Cubic Mg2NH from first principles

Mg2NH was derived from Ca2NF (Fd-3m) by replacing Ca by Mg, then replacing F by H.

The geometry is from HSE06 (VASP, 520 eV cutoff) under symmetry constraints. Values from r2SCAN (VASP) follow a separate relaxation.

Computing times, on virtual CPUs of a shared Intel Xeon server
Method | k-points | One run
HSE06 (VASP) | 2×2×2 | 2.6 min on 1 CPU
r2SCAN (VASP) | 5×5×5 | 3.3 min on 1 CPU
mBJ (VASP) | 5×5×5 | 2.4 min on 1 CPU
SCAN+rVV10 (VASP) | 5×5×5 | 3.6 min on 2 CPUs
LC-ωPBE (VASP) | 3×3×3 | 5.4 min on 2 CPUs
One run is the wall time to compute the 16-atom cell from scratch, at fixed geometry with those k-points, plus any analysis of its bands, orbitals and charges, which differs between methods. Semilocal runs correct the energies, forces and stresses of HSE06 (VASP) for a coarse k-mesh, and a single run's time leaves them out.

A machine-learned potential finds that this structure, once disturbed, distorts and gains at least 6 meV per atom. Optical values are for the mean permittivity over polarisations, from direct transitions, broadened by 0.1 eV or more, and lack excitons, local fields and phonons. They have a k-mesh of their own (8×8×8), which can leave them a few per cent off. For HSE06 they come from its own bands, often on a coarser mesh. The onset of absorption is not the band gap. In tests on known crystals, it was typically 23% too low in PBEsol and 8% too low in r2SCAN, but 9% too high with the hybrid HSE06. The HSE06 k-mesh is coarse, which can put its gap about 0.1 eV off.

The crystal is cubic (Fd-3m). Its primitive cell in fractional coordinates:
a, b, c = 6.299, 6.299, 6.299 Å; α, β, γ = 60°, 60°, 60°
N 0.625 0.625 0.625
N 0.125 0.625 0.625
N 0.625 0.625 0.125
N 0.625 0.125 0.625
H 0.125 0.125 0.125
H 0.625 0.125 0.125
H 0.125 0.125 0.625
H 0.125 0.625 0.125
Mg 0.8584 0.8584 0.8584
Mg 0.3916 0.3916 0.3916
Mg 0.8253 0.3916 0.3916
Mg 0.4247 0.8584 0.8584
Mg 0.8584 0.8584 0.4247
Mg 0.3916 0.3916 0.8253
Mg 0.3916 0.8253 0.3916
Mg 0.8584 0.4247 0.8584

Property | Method and value
Band gap (eV) | HSE06 gives 1.70, r2SCAN gives 1.11
Formation energy (eV/atom) | HSE06 gives −0.560, r2SCAN gives −0.665
Volume per atom (Å³) | HSE06 gives 11.05, r2SCAN gives 11.05
Onset of strong absorption (10 per μm), in eV | HSE06 gives 3.73, r2SCAN gives 3.46

In HSE06 the gap is nearly direct; the valence edge is mainly N p; the conduction edge is mainly Mg p and Mg s. LC-ωPBE typically makes a semiconductor's gap 4.5 eV too wide. The hybrid LC-ωPBE in the program VASP disagrees on the band gap, giving 6.60 eV. PBEsol in the program GPAW disagrees on the band gap, giving 0.61 eV.

At 0 K, the machine-learned potential PET-MAD-S 1.6 finds it unstable, with imaginary vibration at the zone centre (down to 292i cm⁻¹).